Crystal record: TaNb4CrC3 (Cm)

This crystal was modelled from TaNb4VC3 (Cm; itself made from Nb2C by substitution) by replacing V by Cr.

How was it computed?
The geometry is from r2SCAN (our DFT code, 500 eV cutoff) under symmetry constraints. Single-point runs followed with the hybrid HSE06 (our DFT code). Values from the machine-learned potential SevenNet-0 follow a separate relaxation.

Computing times, on virtual CPUs of a shared Intel Xeon server
Method | k-points | One run
r2SCAN (our DFT code) | 9×6×9 | 1.7 min on 12 CPUs
r2SCAN (VASP) | 9×6×9 | not given
mBEEF (VASP) | 9×6×9 | not given
HSE06 (our DFT code) | 9×6×9 | 24 min on 12 CPUs
SevenNet-0 | n/a | under 1 s on 1 CPU
One run is the wall time to compute the 9-atom cell from scratch, at fixed geometry with those k-points, plus any analysis of its bands, orbitals and charges, which differs between methods.

The properties listed below are for a state with no moment on Cr. The formation energy's elemental references include diamond-cubic C. HSE06 tends to make a metal's bands too wide and its moments too large, so a GGA is often nearer to measurement. The density of states is a broadened average over interpolated bands, and can be 20% or more from the value at the Fermi level itself.

Where are the atoms?
The crystal is monoclinic, Cm (No. 8), with a = 15.940 Å, b = 3.097 Å, c = 4.872 Å, β = 91.3°. Its sites are C 2a (0.9965, 0, 0.995), 2a (0.6662, 0, 0.010), 2a (0.3376, 0, 0.016); Cr 2a (0.8914, 0, 0.216); Nb 2a (0.5531, 0, 0.253), 2a (0.4400, 0, 0.733), 2a (0.2279, 0, 0.266), 2a (0.7777, 0, 0.757); Ta 2a (0.1096, 0, 0.753).

What does the calculation predict?
Formation energy (eV/atom): r2SCAN gives −0.473, SevenNet-0 gives −0.423
Volume per atom (Å³): r2SCAN gives 13.36, SevenNet-0 gives 13.72
Bulk modulus (GPa): SevenNet-0 gives 199
Density of states at E_F (states/eV per atom): r2SCAN gives 0.45, HSE06 gives 0.34

It has no band gap in r2SCAN, and the states at the Fermi level are mainly Nb d and Cr d. It has none in HSE06 either.

What is known of its stability?
At 0 K, SevenNet-0 finds no imaginary vibration in a supercell of 72 atoms.